Relaxed structures from a DFT study of Ru on Zn's site in ZnTe (F-43m)

They can include metastable forms and reference structures, such as a clean host or a free molecule. Learned potentials proposed many of the starting structures, and made any amorphous part.

A periodic cell (RuTe64Zn63, charge -1, atomic moments summing to 2.4 μB), relaxed in r2SCAN+rVV10:
128
Lattice="-12.1628 0 12.1628 0 12.1628 12.1628 -12.1628 12.1628 0" pbc="T T T"
Te -13.681 13.682 4.55
Te -4.561 4.56 4.561
Te -7.602 7.601 4.561
Te -10.644 10.644 4.551
Zn -6.081 0.005 6.081
Zn -12.163 6.083 6.083
Zn -6.081 6.086 6.081
Zn -9.13 9.133 6.071
Zn -12.164 12.167 6.064
Zn -15.195 15.198 6.07
Te -7.601 4.56 7.601
Te -10.637 7.6 7.602
Te -4.561 7.601 7.602
Te -13.684 10.639 7.596
Te -7.601 10.636 7.601
Te -16.724 13.687 7.602
Te -10.641 13.683 7.596
Te -13.687 16.722 7.6
Zn -9.131 6.072 9.13
Zn -12.167 9.12 9.119
Zn -6.072 9.133 9.13
Zn -15.207 12.16 9.118
Zn -9.118 12.168 9.118
Zn -18.255 15.198 9.13
Zn -12.159 15.209 9.118
Zn -15.196 18.255 9.129
Te -10.644 4.549 10.645
Te -13.684 7.594 10.641
Te -7.602 7.599 10.637
Te -16.729 10.639 10.641
Te -10.641 10.639 10.641
Te -4.552 10.643 10.644
Te -19.776 13.681 10.645
Te -13.685 13.684 10.64
Te -7.596 13.683 10.641
Te -16.725 16.722 10.638
Te -10.641 16.729 10.641
Te -13.683 19.773 10.642
Zn -18.242 6.083 12.163
Zn -12.163 6.067 12.163
Zn -6.084 6.083 12.162
Zn -15.207 9.12 12.159
Zn -9.119 9.12 12.167
Zn -18.261 12.167 12.162
Zn -12.163 12.166 12.163
Zn -6.064 12.167 12.164
Zn -21.301 15.193 12.194
Zn -15.207 15.209 12.167
Zn -9.118 15.209 12.158
Zn -12.163 18.266 12.163
Zn -15.194 21.3 12.192
Ru -12.164 24.32 12.161
Te -13.68 4.549 13.681
Te -16.724 7.6 13.688
Te -10.641 7.594 13.685
Te -19.774 10.644 13.681
Te -13.685 10.639 13.685
Te -7.596 10.639 13.684
Te -22.806 13.679 13.682
Te -16.729 13.683 13.685
Te -10.64 13.684 13.685
Te -4.55 13.681 13.682
Te -19.757 16.73 13.678
Te -13.684 16.728 13.684
Te -7.601 16.723 13.687
Te -16.734 19.753 13.679
Te -10.642 19.773 13.684
Te -13.684 22.805 13.685
Zn -15.195 6.072 15.195
Zn -18.254 9.133 15.195
Zn -12.159 9.12 15.207
Zn -21.296 12.197 15.192
Zn -15.207 12.168 15.207
Zn -9.119 12.16 15.207
Zn -24.294 15.193 15.188
Zn -18.252 15.209 15.207
Zn -12.167 15.209 15.207
Zn -6.071 15.198 15.195
Zn -21.282 18.238 15.207
Zn -15.208 18.252 15.207
Zn -9.13 18.255 15.196
Zn -18.239 21.282 15.207
Zn -12.192 21.3 15.194
Zn -15.192 24.299 15.193
Te -13.688 7.599 16.724
Te -16.725 10.636 16.724
Te -10.641 10.639 16.729
Te -19.756 13.678 16.732
Te -13.684 13.683 16.73
Te -7.602 13.687 16.724
Te -22.81 16.73 16.732
Te -16.724 16.721 16.724
Te -10.638 16.723 16.725
Te -19.765 19.763 16.723
Te -13.679 19.753 16.734
Te -16.735 22.808 16.734
Zn -12.163 6.083 18.242
Zn -18.244 12.166 18.244
Zn -21.281 15.209 18.237
Zn -18.244 18.247 18.244
Zn -21.282 21.282 18.25
Zn -15.207 21.282 18.238
Zn -15.196 9.133 18.253
Zn -12.162 12.167 18.262
Zn -15.207 15.209 18.251
Zn -9.13 15.198 18.254
Te -13.681 10.643 19.774
Te -16.732 13.678 19.756
Te -10.643 13.681 19.776
Te -19.764 16.721 19.765
Te -13.678 16.73 19.757
Te -22.81 19.753 19.755
Te -16.723 19.763 19.766
Te -19.754 22.808 19.754
Zn -15.193 12.196 21.296
Zn -18.237 15.209 21.281
Zn -12.193 15.193 21.3
Zn -15.207 18.238 21.281
Zn -21.281 18.252 21.28
Zn -24.296 21.3 21.294
Zn -18.25 21.282 21.281
Zn -21.296 24.299 21.296
Te -13.684 13.682 22.805
Te -16.731 16.73 22.81
Te -19.754 19.753 22.809
Te -22.803 22.805 22.804
Zn -15.188 15.194 24.295
Zn -21.294 21.3 24.296

A periodic cell (RuTe64Zn63, charge +1, atomic moments summing to 0.8 μB), relaxed in r2SCAN+rVV10:
128
Lattice="-12.1628 0 12.1628 0 12.1628 12.1628 -12.1628 12.1628 0" pbc="T T T"
Zn -6.084 6.087 0.005
Zn -9.123 9.139 0.031
Zn -3.042 0.041 3.041
Zn -6.088 3.051 3.045
Zn -9.117 6.081 3.046
Zn -3.037 6.067 3.036
Zn -12.132 9.136 3.043
Zn -6.066 9.103 3.049
Zn -12.171 15.192 3.049
Zn -9.051 12.124 3.112
Te -4.56 4.557 4.559
Te -7.599 7.595 4.564
Te -10.633 10.636 4.584
Te -13.678 13.679 4.574
Zn -6.081 0.016 6.081
Zn -9.117 3.051 6.075
Zn -3.047 3.052 6.087
Zn -12.158 6.088 6.078
Zn -6.083 6.075 6.08
Zn -0.005 6.088 6.085
Zn -15.198 9.127 6.088
Zn -9.114 9.103 6.097
Zn -3.051 9.1 6.063
Zn -6.08 12.148 6.082
Zn -12.157 12.162 6.102
Zn -9.122 15.207 6.094
Te -7.603 4.557 7.603
Te -10.645 7.593 7.611
Te -4.564 7.594 7.599
Te -13.683 10.639 7.607
Te -7.605 10.638 7.606
Te -16.721 13.681 7.605
Te -10.641 13.687 7.607
Te -13.681 16.723 7.604
Zn -9.122 0.041 9.12
Zn -6.076 3.052 9.116
Zn -15.202 6.089 9.124
Zn -9.127 6.067 9.125
Zn -3.047 6.081 9.116
Zn -18.238 9.128 9.128
Zn -12.162 9.123 9.127
Zn -6.099 9.101 9.111
Zn -0.031 9.138 9.12
Zn -3.109 12.122 9.053
Zn -15.2 12.165 9.126
Zn -9.125 12.164 9.125
Zn -12.163 15.206 9.127
Zn -6.092 15.206 9.122
Zn -9.125 18.248 9.129
Te -13.682 7.599 10.643
Te -7.611 7.592 10.646
Te -16.719 10.639 10.643
Te -10.643 10.642 10.644
Te -4.585 10.635 10.633
Te -19.752 13.679 10.647
Te -13.682 13.684 10.643
Te -7.606 13.687 10.642
Te -16.722 16.723 10.645
Te -10.641 16.726 10.642
Te -13.682 19.761 10.643
Te -10.654 4.536 10.654
Zn -3.039 9.14 12.13
Ru -12.163 0.081 12.162
Zn -12.163 6.088 12.162
Zn -6.077 6.088 12.157
Zn -15.199 9.124 12.164
Zn -9.127 9.124 12.162
Zn -18.224 12.162 12.168
Zn -12.163 12.166 12.163
Zn -6.103 12.161 12.156
Zn -21.278 15.192 12.154
Zn -15.199 15.206 12.162
Zn -9.126 15.206 12.164
Zn -3.049 15.193 12.171
Zn -12.162 18.24 12.163
Te -13.614 22.87 13.622
Te -13.671 4.536 13.671
Te -16.714 7.593 13.681
Te -10.642 7.599 13.683
Te -19.742 10.636 13.693
Te -13.682 10.642 13.683
Te -7.605 10.639 13.684
Te -22.77 13.587 13.72
Te -16.719 13.687 13.684
Te -10.642 13.684 13.684
Te -4.573 13.678 13.677
Te -19.769 16.716 13.687
Te -13.683 16.726 13.684
Te -7.603 16.724 13.681
Te -16.707 19.784 13.681
Te -10.642 19.761 13.684
Zn -9.123 6.091 15.202
Zn -12.164 9.124 15.198
Zn -6.087 9.129 15.199
Zn -15.201 12.164 15.201
Zn -9.126 12.165 15.199
Zn -18.232 15.207 15.203
Zn -12.162 15.206 15.2
Zn -15.198 18.248 15.199
Te -13.679 7.591 16.714
Te -16.72 10.637 16.72
Te -10.641 10.639 16.72
Te -19.742 13.7 16.746
Te -13.684 13.687 16.72
Te -7.604 13.681 16.722
Te -22.8 16.717 16.719
Te -16.722 16.734 16.723
Te -10.644 16.724 16.723
Te -19.764 19.768 16.724
Te -13.682 19.782 16.71
Te -16.71 22.806 16.712
Zn -9.126 9.128 18.238
Zn -12.169 12.161 18.222
Zn -15.203 15.207 18.233
Zn -18.243 18.253 18.245
Te -13.693 10.634 19.74
Te -16.742 13.698 19.745
Te -10.648 13.678 19.752
Te -19.765 16.734 19.767
Te -13.687 16.718 19.768
Te -22.805 19.782 19.78
Te -16.723 19.769 19.766
Te -19.776 22.806 19.778
Zn -12.154 15.195 21.273
Te -13.718 13.595 22.767
Te -16.719 16.717 22.801
Te -19.779 19.784 22.809
Te -22.869 22.87 22.87

A periodic cell (RuTe27Zn26, charge +2), relaxed in HSE06:
54
Lattice="9.1221 0 -9.1221 0 9.1221 -9.1221 9.1221 9.1221 0" pbc="T T T"
Te 10.539 10.553 -16.833
Te 13.673 13.655 -16.718
Te 16.734 16.749 -16.738
Te 10.639 7.608 -13.671
Te 7.606 10.629 -13.661
Te 13.681 10.648 -13.685
Te 10.649 13.656 -13.693
Te 16.714 13.658 -13.677
Te 13.681 16.686 -13.685
Zn 12.151 12.142 -12.153
Zn 6.102 6.08 -12.142
Zn 9.124 9.119 -12.137
Te 13.689 13.658 -10.651
Te 10.641 4.583 -10.642
Te 7.602 7.594 -10.642
Te 13.669 7.607 -10.64
Te 4.587 10.63 -10.639
Te 10.638 10.634 -10.64
Te 7.611 13.669 -10.634
Te 10.634 16.75 -10.625
Te 16.815 10.569 -10.546
Zn 3.087 6.049 -9.057
Zn 9.123 6.107 -9.122
Zn 6.109 9.12 -9.12
Zn 12.137 9.119 -9.124
Zn 9.122 12.142 -9.122
Ru 9.111 18.134 -9.132
Zn 6.06 3.068 -9.04
Te 7.603 4.583 -7.602
Te 4.577 7.608 -7.603
Te 10.641 7.595 -7.603
Te 7.605 10.634 -7.605
Te 13.657 10.629 -7.607
Te 10.632 13.668 -7.612
Zn 3.042 3.061 -6.077
Zn 9.048 3.061 -6.065
Zn 6.069 6.088 -6.062
Zn 12.142 6.077 -6.102
Zn 3.053 9.085 -6.07
Zn 9.12 9.119 -6.106
Zn 6.092 12.142 -6.093
Zn 6.031 0.078 -6.03
Zn 0.06 6.05 -6.037
Te 4.56 4.554 -4.562
Te 7.606 7.608 -4.571
Te 10.636 10.629 -4.584
Zn 3.093 0.078 -3.09
Zn 0.077 3.067 -3.06
Zn 9.069 6.049 -3.082
Zn 3.058 6.088 -3.056
Zn 6.066 9.086 -3.055
Zn 6.081 3.063 -3.044
Zn 3.059 3.062 -0.08
Zn 6.038 6.048 -0.059

A periodic cell (RuTe27Zn26, charge +1, net moment 1 μB), relaxed in HSE06:
54
Lattice="9.1221 0 -9.1221 0 9.1221 -9.1221 9.1221 9.1221 0" pbc="T T T"
Te 16.781 16.79 -16.791
Te 10.68 10.54 -16.682
Te 13.692 13.688 -16.722
Zn 9.12 12.152 -15.185
Te 10.65 7.585 -13.657
Te 7.612 10.632 -13.666
Te 13.684 10.673 -13.682
Te 10.647 13.688 -13.673
Te 16.724 13.686 -13.691
Te 13.683 16.723 -13.683
Zn 6.089 6.088 -12.154
Zn 9.127 9.115 -12.145
Zn 12.151 12.166 -12.148
Te 13.652 7.581 -10.654
Te 16.687 10.522 -10.683
Te 10.626 4.516 -10.627
Te 7.607 7.587 -10.637
Te 4.577 10.631 -10.632
Te 10.638 10.638 -10.64
Te 7.604 13.678 -10.641
Te 13.677 13.685 -10.64
Te 10.575 16.789 -10.586
Ru 9.122 0.069 -9.123
Zn 3.043 6.098 -9.085
Zn 9.122 6.074 -9.122
Zn 6.099 9.115 -9.117
Zn 12.144 9.113 -9.129
Zn 3.055 12.15 -9.125
Zn 15.195 12.145 -9.11
Zn 9.121 12.159 -9.123
Te 7.619 4.516 -7.617
Te 4.587 7.586 -7.594
Te 10.636 7.586 -7.608
Te 7.604 10.638 -7.606
Te 13.663 10.629 -7.613
Te 10.635 13.679 -7.608
Zn 6.074 0.055 -6.072
Zn 3.038 3.049 -6.084
Zn 6.09 6.036 -6.094
Zn 0.035 6.097 -6.077
Zn 12.157 6.088 -6.088
Zn 9.116 9.113 -6.1
Zn 6.095 12.166 -6.094
Zn 3.108 9.068 -6.013
Te 4.559 4.539 -4.563
Te 7.591 7.581 -4.592
Te 10.631 10.629 -4.582
Zn 6.011 9.059 -3.111
Zn 9.133 12.148 -3.053
Zn 3.05 0.055 -3.049
Zn 6.082 3.047 -3.039
Zn 3.028 6.036 -3.032
Zn 9.088 6.093 -3.049
Zn 6.076 6.094 -0.036

A periodic cell (RuTe27Zn26, net moment 2 μB), relaxed in HSE06:
54
Lattice="9.1221 0 -9.1221 0 9.1221 -9.1221 9.1221 9.1221 0" pbc="T T T"
Te 16.809 16.685 -16.796
Te 10.632 10.64 -16.722
Te 13.684 13.694 -16.721
Zn 6.139 9.115 -15.253
Zn 12.154 9.152 -15.207
Zn 15.201 12.169 -15.201
Te 10.651 7.599 -13.691
Te 7.612 10.635 -13.699
Te 13.681 10.647 -13.684
Te 10.649 13.694 -13.681
Te 16.717 13.695 -13.687
Te 13.682 16.764 -13.682
Zn 9.113 3.067 -12.159
Zn 6.076 6.105 -12.164
Zn 12.17 6.093 -12.16
Zn 9.128 9.125 -12.168
Zn 15.21 9.15 -12.161
Zn 6.068 12.138 -12.171
Zn 12.166 12.169 -12.163
Zn 12.107 18.238 -12.108
Te 7.591 13.651 -10.653
Te 10.645 4.566 -10.642
Te 7.6 7.609 -10.641
Te 13.7 7.601 -10.647
Te 4.538 10.632 -10.63
Te 10.646 10.637 -10.644
Te 16.729 10.644 -10.65
Te 13.678 13.696 -10.643
Te 10.556 16.688 -10.567
Zn 6.093 3.06 -9.134
Zn 12.152 3.058 -9.105
Zn 3.034 6.074 -9.098
Zn 9.123 6.092 -9.121
Zn 6.072 9.125 -9.114
Zn 12.174 9.124 -9.126
Ru 18.237 9.127 -9.125
Zn 9.124 12.161 -9.12
Te 7.6 4.565 -7.6
Te 4.545 7.601 -7.594
Te 10.643 7.607 -7.602
Te 7.598 10.637 -7.598
Te 13.708 10.631 -7.613
Te 10.654 13.65 -7.588
Zn 3.059 3.014 -6.068
Zn 9.134 3.062 -6.085
Zn 0.027 6.067 -6.075
Zn 6.078 6.092 -6.079
Zn 12.17 6.104 -6.076
Zn 9.118 9.124 -6.073
Te 4.561 4.552 -4.56
Te 7.595 7.598 -4.551
Te 10.632 10.634 -4.543
Zn 9.1 6.066 -3.043
Zn 6.088 6.072 -0.017

A periodic cell (RuTe27Zn26, charge -1, net moment 3 μB), relaxed in HSE06:
54
Lattice="9.1221 0 -9.1221 0 9.1221 -9.1221 9.1221 9.1221 0" pbc="T T T"
Zn 12.148 12.153 -18.212
Zn 15.21 15.216 -18.214
Te 10.647 10.643 -16.717
Te 13.677 13.677 -16.723
Te 16.711 16.707 -16.71
Zn 12.153 9.158 -15.213
Zn 9.153 12.153 -15.217
Zn 15.198 12.174 -15.196
Zn 12.166 15.205 -15.199
Zn 18.218 15.217 -15.208
Zn 15.215 18.223 -15.212
Te 10.643 7.598 -13.689
Te 7.599 10.643 -13.689
Te 13.682 10.643 -13.683
Te 10.643 13.677 -13.688
Te 16.723 13.678 -13.678
Te 13.683 16.722 -13.682
Zn 6.08 6.084 -12.163
Zn 12.159 6.093 -12.156
Zn 9.124 9.129 -12.172
Zn 15.214 9.157 -12.151
Zn 6.087 12.167 -12.157
Zn 12.169 12.174 -12.167
Zn 9.151 15.216 -12.156
Zn 12.154 18.223 -12.151
Zn 18.216 12.154 -12.146
Te 10.654 16.707 -10.655
Te 10.644 4.552 -10.644
Te 7.603 7.601 -10.64
Te 13.69 7.598 -10.642
Te 4.554 10.642 -10.644
Te 10.642 10.641 -10.641
Te 16.717 10.644 -10.649
Te 7.599 13.689 -10.644
Te 13.688 13.678 -10.642
Zn 9.123 6.075 -9.12
Zn 6.071 9.13 -9.12
Zn 12.175 9.13 -9.12
Zn 9.123 12.182 -9.12
Zn 15.22 12.154 -9.149
Zn 12.157 15.217 -9.148
Ru 9.12 18.225 -9.123
Te 7.599 4.552 -7.599
Te 4.554 7.598 -7.601
Te 10.64 7.601 -7.602
Te 7.602 10.641 -7.602
Te 13.689 10.643 -7.599
Te 10.645 13.689 -7.599
Zn 3.038 3.045 -6.083
Zn 6.087 6.093 -6.084
Zn 9.123 9.13 -6.068
Te 4.561 4.561 -4.56
Te 7.601 7.598 -4.553
Te 10.645 10.643 -4.554

A periodic cell (RuTe27Zn26, charge -2, net moment 2 μB), relaxed in HSE06:
54
Lattice="9.1221 0 -9.1221 0 9.1221 -9.1221 9.1221 9.1221 0" pbc="T T T"
Zn 12.152 12.122 -18.177
Zn 15.269 15.272 -18.162
Te 16.834 16.841 -16.839
Te 13.694 13.696 -16.734
Te 10.719 10.614 -16.641
Zn 18.16 15.273 -15.271
Zn 15.26 18.165 -15.26
Zn 9.184 12.122 -15.209
Zn 15.191 12.183 -15.189
Zn 12.176 15.195 -15.19
Te 10.634 7.567 -13.689
Te 7.59 10.628 -13.697
Te 13.682 10.639 -13.684
Te 10.634 13.695 -13.672
Te 16.734 13.695 -13.692
Te 13.684 16.739 -13.682
Zn 9.127 9.123 -12.181
Zn 12.177 12.183 -12.174
Zn 15.193 15.197 -12.172
Zn 12.138 6.06 -12.137
Zn 18.169 12.111 -12.146
Zn 6.096 12.157 -12.144
Zn 9.204 15.27 -12.099
Zn 12.105 18.165 -12.105
Te 4.543 10.629 -10.651
Te 16.672 10.577 -10.698
Te 10.631 4.496 -10.639
Te 7.605 7.588 -10.637
Te 13.687 7.569 -10.639
Te 10.643 10.64 -10.643
Te 7.601 13.709 -10.643
Te 13.674 13.696 -10.629
Te 10.524 16.841 -10.534
Zn 15.222 12.11 -9.198
Zn 12.092 15.274 -9.205
Ru 9.142 0.265 -9.103
Zn 9.123 6.043 -9.12
Zn 6.062 9.123 -9.117
Zn 12.185 9.122 -9.124
Zn 9.122 12.198 -9.121
Te 7.604 4.497 -7.612
Te 4.554 7.567 -7.609
Te 10.638 7.587 -7.605
Te 7.6 10.64 -7.601
Te 13.7 10.631 -7.595
Te 10.642 13.71 -7.601
Zn 6.106 6.061 -6.105
Zn 3.063 9.111 -6.057
Zn 9.119 9.122 -6.059
Zn 12.149 12.157 -6.095
Te 4.56 4.544 -4.561
Te 7.604 7.57 -4.556
Te 10.649 10.63 -4.545
Zn 6.061 9.121 -3.06

A periodic cell (RuTe27Zn26, charge -4), relaxed in HSE06:
54
Lattice="9.1221 0 -9.1221 0 9.1221 -9.1221 9.1221 9.1221 0" pbc="T T T"
Zn 12.093 12.08 -18.162
Zn 15.284 15.3 -18.077
Te 16.854 16.915 -16.853
Te 10.578 10.557 -16.783
Te 13.673 13.673 -16.756
Zn 18.093 15.305 -15.29
Zn 15.269 18.163 -15.263
Zn 12.12 9.235 -15.24
Zn 9.246 12.095 -15.229
Zn 15.165 12.202 -15.181
Zn 12.177 15.158 -15.219
Te 10.63 7.597 -13.716
Te 13.691 10.648 -13.678
Te 7.584 10.658 -13.688
Te 10.651 13.692 -13.689
Te 16.731 13.691 -13.696
Te 13.728 16.659 -13.729
Zn 9.13 9.135 -12.196
Zn 12.201 12.203 -12.192
Zn 15.216 15.168 -12.171
Zn 12.178 18.137 -12.198
Zn 12.133 6.124 -12.125
Zn 15.258 9.239 -12.106
Zn 18.137 12.088 -12.144
Zn 6.103 12.194 -12.116
Zn 9.254 15.287 -12.105
Te 10.635 4.504 -10.66
Te 4.533 10.633 -10.668
Te 7.609 7.593 -10.636
Te 13.722 7.599 -10.629
Te 16.825 10.548 -10.579
Te 10.647 10.662 -10.645
Te 13.705 13.689 -10.641
Te 7.607 13.765 -10.635
Te 10.61 16.863 -10.618
Zn 15.264 12.088 -9.252
Zn 12.104 15.285 -9.262
Zn 9.12 6.018 -9.12
Zn 6.044 9.132 -9.12
Zn 12.202 9.135 -9.128
Zn 9.124 12.239 -9.124
Te 7.601 4.497 -7.596
Te 4.528 7.597 -7.61
Te 10.64 7.589 -7.614
Te 7.598 10.659 -7.606
Te 13.704 10.658 -7.595
Te 10.64 13.763 -7.612
Zn 6.113 6.109 -6.112
Zn 9.119 9.129 -6.057
Zn 12.138 12.198 -6.113
Te 4.559 4.583 -4.557
Te 10.667 10.641 -4.56
Te 7.609 7.6 -4.534
Ru 0.075 0.051 -0.049

A periodic cell (RuTe27Zn26, charge -3, net moment 1 μB), relaxed in HSE06:
54
Lattice="9.1221 0 -9.1221 0 9.1221 -9.1221 9.1221 9.1221 0" pbc="T T T"
Zn 12.123 12.116 -18.146
Zn 15.275 15.251 -18.129
Te 16.848 16.826 -16.843
Te 10.648 10.591 -16.704
Te 13.682 13.685 -16.718
Zn 18.137 15.254 -15.267
Zn 15.274 18.148 -15.269
Zn 12.146 9.167 -15.206
Zn 9.204 12.118 -15.232
Zn 15.178 12.179 -15.175
Zn 12.179 15.186 -15.181
Te 10.632 7.566 -13.699
Te 7.594 10.63 -13.7
Te 13.683 10.634 -13.677
Te 10.643 13.684 -13.677
Te 16.714 13.692 -13.68
Te 13.678 16.742 -13.677
Zn 9.13 9.117 -12.188
Zn 12.186 12.18 -12.181
Zn 15.184 15.194 -12.172
Zn 12.133 6.079 -12.126
Zn 15.214 9.157 -12.146
Zn 6.093 12.15 -12.14
Zn 18.149 12.117 -12.13
Zn 9.235 15.252 -12.083
Zn 12.084 18.15 -12.083
Te 16.709 10.589 -10.657
Te 10.63 4.501 -10.634
Te 7.6 7.592 -10.635
Te 13.704 7.565 -10.628
Te 4.534 10.631 -10.639
Te 10.646 10.636 -10.642
Te 7.599 13.699 -10.639
Te 13.672 13.696 -10.638
Te 10.502 16.84 -10.508
Zn 15.231 12.117 -9.215
Zn 12.082 15.264 -9.222
Ru 9.108 0.205 -9.108
Zn 9.119 6.038 -9.117
Zn 6.047 9.118 -9.106
Zn 12.193 9.114 -9.124
Zn 9.123 12.194 -9.115
Te 7.598 4.503 -7.606
Te 4.535 7.57 -7.602
Te 10.638 7.586 -7.599
Te 7.596 10.635 -7.591
Te 13.705 10.63 -7.597
Te 10.645 13.699 -7.592
Zn 6.107 6.082 -6.102
Zn 12.153 12.149 -6.088
Zn 9.113 9.113 -6.043
Te 4.559 4.552 -4.554
Te 7.61 7.564 -4.532
Te 10.642 10.632 -4.536

A periodic cell (RuTe27Zn26), relaxed in HSE06:
54
Lattice="9.1221 0 -9.1221 0 9.1221 -9.1221 9.1221 9.1221 0" pbc="T T T"
Zn 12.177 12.117 -18.177
Te 16.865 16.901 -16.867
Te 13.711 13.727 -16.733
Te 10.785 10.497 -16.574
Zn 9.124 6.168 -15.257
Zn 9.187 12.121 -15.183
Zn 15.221 12.199 -15.218
Zn 12.173 15.221 -15.194
Te 7.616 10.634 -13.669
Te 13.682 10.705 -13.683
Te 10.636 13.728 -13.653
Te 16.736 13.725 -13.708
Te 13.684 16.762 -13.682
Te 10.658 7.56 -13.638
Zn 6.074 6.098 -12.168
Zn 9.132 9.115 -12.149
Zn 6.092 12.164 -12.15
Zn 12.149 12.199 -12.143
Te 16.58 10.475 -10.792
Te 13.635 7.556 -10.66
Te 10.61 4.452 -10.612
Te 7.611 7.581 -10.632
Te 4.574 10.634 -10.626
Te 10.639 10.646 -10.639
Te 7.604 13.699 -10.642
Te 13.659 13.724 -10.626
Te 10.501 16.901 -10.498
Zn 15.197 12.108 -9.184
Ru 9.121 0.344 -9.123
Zn 9.122 6.043 -9.121
Zn 2.985 6.167 -9.116
Zn 15.26 6.167 -9.122
Zn 6.095 9.114 -9.111
Zn 12.15 9.112 -9.131
Zn 9.122 12.183 -9.121
Te 7.632 4.453 -7.633
Te 4.606 7.559 -7.584
Te 10.632 7.579 -7.612
Te 7.604 10.646 -7.605
Te 13.669 10.63 -7.618
Te 10.639 13.696 -7.602
Zn 6.12 0.024 -6.116
Zn 6.116 5.986 -6.117
Zn 9.113 9.113 -6.094
Zn 12.153 12.161 -6.091
Zn 3.169 9.026 -5.952
Te 4.56 4.526 -4.562
Te 7.584 7.556 -4.608
Te 10.627 10.63 -4.574
Zn 5.947 9.018 -3.175
Zn 9.06 12.112 -3.052
Zn 3.005 0.024 -3.001
Zn 3.004 5.986 -3.006
Zn 9.125 6.169 -2.985

A periodic cell (RuTe27Zn26, charge +2), relaxed in DD-RSH-CAM:
54
Lattice="9.1221 0 -9.1221 0 9.1221 -9.1221 9.1221 9.1221 0" pbc="T T T"
Te 10.529 10.545 -16.844
Te 13.672 13.654 -16.717
Te 16.739 16.757 -16.741
Te 10.64 7.611 -13.672
Te 7.609 10.63 -13.659
Te 13.681 10.647 -13.685
Te 10.65 13.655 -13.694
Te 16.714 13.657 -13.677
Te 13.681 16.682 -13.685
Zn 12.151 12.142 -12.154
Zn 6.103 6.078 -12.142
Zn 9.125 9.118 -12.135
Te 13.69 13.657 -10.651
Te 10.641 4.585 -10.642
Te 7.602 7.594 -10.643
Te 13.67 7.611 -10.641
Te 4.589 10.63 -10.637
Te 10.639 10.635 -10.64
Te 7.614 13.671 -10.632
Te 10.63 16.758 -10.621
Te 16.824 10.562 -10.536
Zn 3.088 6.049 -9.057
Zn 9.123 6.107 -9.122
Zn 6.111 9.118 -9.119
Zn 12.135 9.117 -9.125
Zn 9.122 12.14 -9.123
Ru 9.11 18.127 -9.133
Zn 6.063 3.065 -9.041
Te 7.604 4.585 -7.601
Te 4.577 7.611 -7.602
Te 10.641 7.595 -7.603
Te 7.605 10.635 -7.605
Te 13.655 10.629 -7.609
Te 10.63 13.669 -7.614
Zn 3.041 3.06 -6.078
Zn 9.051 3.057 -6.07
Zn 6.068 6.088 -6.061
Zn 12.141 6.075 -6.103
Zn 3.049 9.091 -6.074
Zn 9.119 9.117 -6.107
Zn 6.091 12.142 -6.093
Zn 6.029 0.08 -6.028
Zn 0.059 6.05 -6.037
Te 4.56 4.553 -4.562
Te 7.606 7.611 -4.57
Te 10.633 10.629 -4.585
Zn 3.095 0.08 -3.092
Zn 0.075 3.064 -3.057
Zn 9.07 6.049 -3.082
Zn 3.058 6.088 -3.057
Zn 6.07 9.091 -3.051
Zn 6.082 3.062 -3.043
Zn 3.055 3.058 -0.077
Zn 6.037 6.048 -0.058

A periodic cell (RuTe27Zn26, charge +1, net moment 1 μB), relaxed in DD-RSH-CAM:
54
Lattice="9.1221 0 -9.1221 0 9.1221 -9.1221 9.1221 9.1221 0" pbc="T T T"
Te 16.787 16.801 -16.797
Te 10.688 10.529 -16.673
Te 13.694 13.692 -16.724
Zn 9.128 12.148 -15.187
Te 10.651 7.585 -13.653
Te 7.613 10.634 -13.665
Te 13.685 10.683 -13.681
Te 10.646 13.692 -13.671
Te 16.726 13.69 -13.692
Te 13.683 16.725 -13.683
Zn 6.088 6.087 -12.155
Zn 9.126 9.114 -12.144
Zn 12.149 12.169 -12.145
Te 13.647 7.58 -10.654
Te 16.679 10.511 -10.692
Te 10.623 4.51 -10.623
Te 7.606 7.587 -10.638
Te 4.578 10.633 -10.63
Te 10.638 10.638 -10.64
Te 7.605 13.68 -10.64
Te 13.676 13.689 -10.637
Te 10.57 16.8 -10.581
Ru 9.122 0.082 -9.124
Zn 3.041 6.101 -9.085
Zn 9.122 6.072 -9.122
Zn 6.1 9.114 -9.118
Zn 12.143 9.112 -9.128
Zn 3.052 12.145 -9.117
Zn 15.197 12.14 -9.117
Zn 9.121 12.158 -9.123
Te 7.622 4.51 -7.62
Te 4.591 7.585 -7.593
Te 10.636 7.586 -7.608
Te 7.604 10.638 -7.606
Te 13.662 10.63 -7.615
Te 10.634 13.68 -7.609
Zn 6.074 0.057 -6.072
Zn 3.038 3.048 -6.085
Zn 6.093 6.028 -6.098
Zn 0.035 6.101 -6.079
Zn 12.158 6.088 -6.088
Zn 9.116 9.113 -6.101
Zn 6.098 12.169 -6.096
Zn 3.117 9.063 -6.005
Te 4.559 4.54 -4.563
Te 7.59 7.579 -4.597
Te 10.63 10.631 -4.583
Zn 6.002 9.052 -3.12
Zn 9.126 12.143 -3.051
Zn 3.049 0.057 -3.049
Zn 6.082 3.047 -3.039
Zn 3.024 6.029 -3.029
Zn 9.088 6.096 -3.047
Zn 6.078 6.097 -0.037
